Ba4O2TeSe (Amm2)

Ba4O2TeSe was modelled from Sr2OTe (Cmcm) by replacing 50% of the Te by Se in an ordered pattern, then replacing Sr by Ba.

How was it computed?
Structure relaxed by r2SCAN in the program VASP. Also run on that structure: the hybrid HSE06 (VASP). Relaxed separately: PBEsol (VASP) and the machine-learned potential MACE-MPA-0.

Computing times, on virtual CPUs of a shared AMD EPYC server
Method | k-points | One run
r2SCAN (VASP) | 7×7×4 | 6.9 min on 6 CPUs
PBEsol (VASP) | 7×7×4 | 5.6 min on 2 CPUs
HSE06 (VASP) | 4×4×2 | 6.8 min on 16 CPUs
MACE-MPA-0 | n/a | under 1 s on 1 CPU
One run is the wall time to compute the 8-atom cell from scratch, at fixed geometry with those k-points, plus any analysis of its bands, orbitals and charges, which differs between methods.

Spin-orbit coupling is left out of the properties listed below, though the crystal holds Te. Optical values are for the mean permittivity over polarisations, from direct transitions, broadened by 0.1 eV or more, and lack excitons, local fields and phonons. They have a k-mesh of their own (10×10×6), which can leave them a few per cent off. For HSE06 they come from the transitions of r2SCAN, all moved by the difference between the direct gaps, which can jump by a few tenths of an eV where that gap changes its k-point or its bands. The onset of absorption is not the band gap. In tests on known crystals, it was typically 23% too low in PBEsol and 8% too low in r2SCAN, but 9% too high with the hybrid HSE06. In tests on transparent crystals, the index at 589 nm was typically 11% too high in PBEsol and 6% too high in r2SCAN, and 3 or 4% off with the hybrid HSE06. In tests on known crystals, the index and extinction at 193 nm were typically 0.1 off, and at times 0.6. A method whose gap is too narrow can find absorption in a crystal that is really transparent at that wavelength.

Where are the atoms?
The crystal is orthorhombic (Amm2). Its primitive cell in fractional coordinates:
a, b, c = 7.951, 7.951, 7.534 Å; α, β, γ = 90°, 90°, 147.46°
O 0.1152 0.8848 0.75
O 0.8869 0.1131 0.25
Ba 0.9958 0.0042 0.5085
Ba 0.9958 0.0042 0.9915
Ba 0.6988 0.3012 0.75
Ba 0.307 0.693 0.25
Se 0.3765 0.6235 0.75
Te 0.6241 0.3759 0.25

What does the calculation predict?
Property | r2SCAN | HSE06 | PBEsol | MACE-MPA-0
Band gap (eV) | 2.08 | 2.51 | 1.58 | n/a
Formation energy (eV/atom) | −2.475 | n/a | −2.240 | −2.202
Volume per atom (Å³) | 32.02 | n/a | 30.72 | 32.90
Onset of strong absorption (10 per μm), in eV | 3.46 | 3.80 | 3.02 | n/a
Reflectance at 589 nm (%) | 16.4 | 14.7 | 20.3 | n/a
Refractive index at 589 nm | 2.36 | 2.24 | 2.64 | n/a
Extinction coefficient at 193 nm | 1.37 | 1.36 | 1.36 | n/a
Harmonic-mean electron mass (m_e) | 0.438 | n/a | n/a | n/a

In r2SCAN the gap is direct; the valence edge is mainly Te p.

What is known of its stability?
At 0 K, MACE-MPA-0 finds a vibration that is very soft or unstable.